Relaxed structures: Sn3GeTe4

The Ge and Sn atoms of Sn3GeTe4 were arranged in different patterns on the sites that they share. All patterns used one cell of 16 atoms with 8 of these sites, and the atoms and the lattice relaxed.

Sn3GeTe4 (Fmmm), relaxed in PBEsol (GPAW):
{"group": "Fmmm", "cell": {"a": 8.739, "b": 8.762, "c": 12.37}, "sites": [["Ge", "4b", 0, 0, 0.5], ["Sn", "4a", 0, 0, 0], ["Sn", "8f", 0.25, 0.25, 0.25], ["Te", "8e", 0.25, 0.25, 0], ["Te", "8i", 0, 0, 0.2576]]}

Sn3GeTe4 (Fmmm), relaxed in GAM (VASP):
{"group": "Fmmm", "cell": {"a": 9.236, "b": 9.243, "c": 13.048}, "sites": [["Ge", "4a", 0, 0, 0], ["Sn", "4b", 0, 0, 0.5], ["Sn", "8f", 0.25, 0.25, 0.25], ["Te", "8e", 0.25, 0.25, 0], ["Te", "8i", 0, 0, 0.2418]]}

Sn3GeTe4 (Fmmm), relaxed in r2SCAN (VASP):
{"group": "Fmmm", "cell": {"a": 8.878, "b": 8.881, "c": 12.536}, "sites": [["Ge", "4b", 0, 0, 0.5], ["Sn", "4a", 0, 0, 0], ["Sn", "8f", 0.25, 0.25, 0.25], ["Te", "8e", 0.25, 0.25, 0], ["Te", "8i", 0, 0, 0.2573]]}

Sn3GeTe4 (Cmmm), relaxed in PBEsol (GPAW):
{"group": "Cmmm", "cell": {"a": 8.763, "b": 12.37, "c": 4.36}, "sites": [["Ge", "2d", 0, 0, 0.5], ["Sn", "2c", 0, 0.5, 0.5], ["Sn", "4e", 0.25, 0.25, 0], ["Te", "4g", 0.2374, 0, 0], ["Te", "4j", 0, 0.2439, 0.5]]}

Sn3GeTe4 (Cmmm), relaxed in GAM (VASP):
{"group": "Cmmm", "cell": {"a": 9.233, "b": 13.05, "c": 4.612}, "sites": [["Ge", "2d", 0, 0, 0.5], ["Sn", "2c", 0, 0.5, 0.5], ["Sn", "4e", 0.25, 0.25, 0], ["Te", "4g", 0.2395, 0, 0], ["Te", "4j", 0, 0.2448, 0.5]]}

Sn3GeTe4 (Cmmm), relaxed in r2SCAN (VASP):
{"group": "Cmmm", "cell": {"a": 8.884, "b": 12.547, "c": 4.424}, "sites": [["Ge", "2b", 0, 0.5, 0], ["Sn", "2a", 0, 0, 0], ["Sn", "4f", 0.25, 0.25, 0.5], ["Te", "4h", 0.2385, 0.5, 0.5], ["Te", "4i", 0, 0.2555, 0]]}

Sn3GeTe4 (Pmmm), relaxed in PBEsol (GPAW):
{"group": "Pmmm", "cell": {"a": 4.359, "b": 6.192, "c": 8.765}, "sites": [["Ge", "1g", 0, 0.5, 0.5], ["Sn", "1e", 0, 0.5, 0], ["Sn", "2s", 0.5, 0, 0.2521], ["Te", "1a", 0, 0, 0], ["Te", "1c", 0, 0, 0.5], ["Te", "2t", 0.5, 0.5, 0.2639]]}

Sn3GeTe4 (Pmmm), relaxed in GAM (VASP):
{"group": "Pmmm", "cell": {"a": 4.61, "b": 6.534, "c": 9.235}, "sites": [["Ge", "1g", 0, 0.5, 0.5], ["Sn", "1e", 0, 0.5, 0], ["Sn", "2s", 0.5, 0, 0.253], ["Te", "1a", 0, 0, 0], ["Te", "1c", 0, 0, 0.5], ["Te", "2t", 0.5, 0.5, 0.2627]]}

Sn3GeTe4 (Pmmm), relaxed in r2SCAN (VASP):
{"group": "Pmmm", "cell": {"a": 4.429, "b": 6.283, "c": 8.871}, "sites": [["Ge", "1g", 0, 0.5, 0.5], ["Sn", "1e", 0, 0.5, 0], ["Sn", "2s", 0.5, 0, 0.2527], ["Te", "1a", 0, 0, 0], ["Te", "1c", 0, 0, 0.5], ["Te", "2t", 0.5, 0.5, 0.263]]}
